Relaxed structures: Ca2Pt3AgGe4

One point defect at a time was put into Ca2Pt3AgGe4: Ca vacancy; Pt-on-Ge antisite (site 1 of 3). The perfect cell has 30 atoms. Its lattice was held, and the atoms relaxed.

Ca2Pt3AgGe4 (P-4m2), relaxed in r2SCAN+SOC:
{"group": "P-4m2", "cell": {"a": 4.334, "c": 10.171}, "sites": [["Ag", "1b", 0.5, 0.5, 0], ["Ca", "2g", 0, 0.5, 0.2539], ["Ge", "1c", 0.5, 0.5, 0.5], ["Ge", "1d", 0, 0, 0.5], ["Ge", "2g", 0, 0.5, 0.8636], ["Pt", "1a", 0, 0, 0], ["Pt", "2g", 0, 0.5, 0.6229]]}

A neutral Ca vacancy in Ca2Pt3AgGe4 (P-4m2), 30-atom cell, relaxed in r2SCAN:
29
Lattice="4.3381 -4.3381 0 4.3381 8.6762 0 0 0 10.1801" pbc="T T T"
Pt 4.338 0 0.02
Ag 6.544 2.154 0.028
Ag 6.47 6.522 0.028
Ge 2.149 0.006 1.401
Ge 2.189 4.332 1.401
Ge 6.507 4.338 1.371
Ca 4.336 -2.17 2.594
Ca 4.34 2.17 2.594
Pt 6.507 4.338 3.807
Pt 2.189 0.032 3.855
Pt 6.487 -0.032 3.855
Ge 6.534 2.169 5.036
Ge 4.345 4.358 5.048
Ge 6.481 6.507 5.036
Ge 4.331 8.656 5.048
Ge 4.338 0 5.129
Ge 2.169 2.169 5.143
Pt 4.338 6.507 6.342
Pt 4.306 -2.191 6.352
Pt 4.37 2.191 6.352
Ca 2.162 -0.002 7.592
Ca 2.176 4.341 7.592
Ca 6.507 4.338 7.586
Ge 4.325 -2.158 8.805
Ge 4.351 2.158 8.805
Ge 4.338 6.507 8.79
Pt 4.331 -4.32 10.172
Ag 2.169 2.169 10.174
Pt 4.345 4.32 10.172

A neutral Ca vacancy in Ca2Pt3AgGe4 (P-4m2), 30-atom cell, relaxed in PBEsol:
29
Lattice="4.3099 -4.3099 0 4.3099 8.6198 0 0 0 10.1533" pbc="T T T"
Pt 4.31 0 0.022
Ag 6.495 2.145 0.021
Ag 6.434 6.475 0.021
Ge 2.13 0.002 1.389
Ge 2.18 4.308 1.389
Ge 6.465 4.31 1.366
Ca 4.311 -2.153 2.581
Ca 4.308 2.153 2.581
Pt 2.178 0.035 3.829
Pt 6.442 -0.035 3.829
Pt 6.465 4.31 3.789
Ge 6.488 2.152 5.024
Ge 4.314 4.327 5.035
Ge 6.442 6.468 5.024
Ge 4.306 8.603 5.035
Ge 4.31 0 5.118
Ge 2.155 2.155 5.133
Pt 4.31 6.465 6.337
Pt 4.279 -2.176 6.351
Pt 4.341 2.176 6.351
Ca 2.147 -0.002 7.577
Ca 2.163 4.312 7.577
Ca 6.465 4.31 7.567
Ge 4.297 -2.143 8.789
Ge 4.322 2.143 8.789
Ge 4.31 6.465 8.774
Pt 4.303 -4.295 10.143
Ag 2.155 2.155 10.148
Pt 4.317 4.295 10.143

A neutral Ca vacancy in Ca2Pt3AgGe4 (P-4m2), 30-atom cell, relaxed in r2SCAN+SOC:
29
Lattice="4.3341 -4.3341 0 4.3341 8.6682 0 0 0 10.1707" pbc="T T T"
Pt 4.334 0 0.02
Ag 6.537 2.152 0.029
Ag 6.466 6.516 0.029
Ge 2.149 0.008 1.406
Ge 2.185 4.326 1.406
Ge 6.501 4.334 1.378
Ca 4.331 -2.168 2.594
Ca 4.337 2.168 2.594
Pt 6.501 4.334 3.808
Pt 2.184 0.03 3.852
Pt 6.484 -0.03 3.852
Ge 6.53 2.167 5.033
Ge 4.341 4.356 5.046
Ge 6.472 6.501 5.033
Ge 4.327 8.646 5.046
Ge 4.334 0 5.121
Ge 2.167 2.167 5.134
Pt 4.304 -2.188 6.339
Pt 4.365 2.188 6.339
Pt 4.334 6.501 6.34
Ca 2.161 -0.001 7.583
Ca 2.173 4.336 7.583
Ca 6.501 4.334 7.579
Ge 4.32 -2.154 8.788
Ge 4.348 2.154 8.788
Ge 4.334 6.501 8.782
Pt 4.329 -4.312 10.164
Ag 2.167 2.167 10.16
Pt 4.34 4.312 10.164

A neutral Pt-on-Ge antisite (site 1 of 3) in Ca2Pt3AgGe4 (P-4m2), 30-atom cell, relaxed in r2SCAN:
{"group": "C222", "cell": {"a": 6.135, "b": 18.405, "c": 10.18}, "sites": [["Ag", "2b", 0, 0.5, 0], ["Ag", "4g", 0, 0.171, 0], ["Ca", "4k", 0.25, 0.25, 0.2555], ["Ca", "8l", 0.2478, 0.4172, 0.7459], ["Ge", "2d", 0, 0, 0.5], ["Ge", "4h", 0, 0.1684, 0.5], ["Ge", "4h", 0, 0.3408, 0.5], ["Ge", "4k", 0.25, 0.25, 0.8579], ["Ge", "8l", 0.2474, 0.0852, 0.132], ["Pt", "2a", 0, 0, 0], ["Pt", "2c", 0, 0.5, 0.5], ["Pt", "4g", 0, 0.3333, 0], ["Pt", "4k", 0.25, 0.25, 0.6175], ["Pt", "8l", 0.2322, 0.086, 0.3693]]}

A neutral Pt-on-Ge antisite (site 1 of 3) in Ca2Pt3AgGe4 (P-4m2), 30-atom cell, relaxed in PBEsol:
{"group": "C222", "cell": {"a": 6.095, "b": 18.285, "c": 10.153}, "sites": [["Ag", "2b", 0, 0.5, 0], ["Ag", "4g", 0, 0.1712, 0], ["Ca", "4k", 0.25, 0.25, 0.2557], ["Ca", "8l", 0.2474, 0.4173, 0.7462], ["Ge", "2d", 0, 0, 0.5], ["Ge", "4h", 0, 0.1678, 0.5], ["Ge", "4h", 0, 0.341, 0.5], ["Ge", "4k", 0.25, 0.25, 0.8578], ["Ge", "8l", 0.2475, 0.0853, 0.1309], ["Pt", "2a", 0, 0, 0], ["Pt", "2c", 0, 0.5, 0.5], ["Pt", "4g", 0, 0.3326, 0], ["Pt", "4k", 0.25, 0.25, 0.6178], ["Pt", "8l", 0.2328, 0.0855, 0.3678]]}

A neutral Pt-on-Ge antisite (site 1 of 3) in Ca2Pt3AgGe4 (P-4m2), 30-atom cell, relaxed in r2SCAN+SOC:
{"group": "C222", "cell": {"a": 6.129, "b": 18.388, "c": 10.171}, "sites": [["Ag", "2b", 0, 0.5, 0], ["Ag", "4g", 0, 0.1706, 0], ["Ca", "4k", 0.25, 0.25, 0.2554], ["Ca", "8l", 0.2481, 0.417, 0.7458], ["Ge", "2d", 0, 0, 0.5], ["Ge", "4h", 0, 0.1685, 0.5], ["Ge", "4h", 0, 0.3398, 0.5], ["Ge", "4k", 0.25, 0.25, 0.8581], ["Ge", "8l", 0.2475, 0.0849, 0.133], ["Pt", "2a", 0, 0, 0], ["Pt", "2c", 0, 0.5, 0.5], ["Pt", "4g", 0, 0.3335, 0], ["Pt", "4k", 0.25, 0.25, 0.6181], ["Pt", "8l", 0.2336, 0.0859, 0.3704]]}
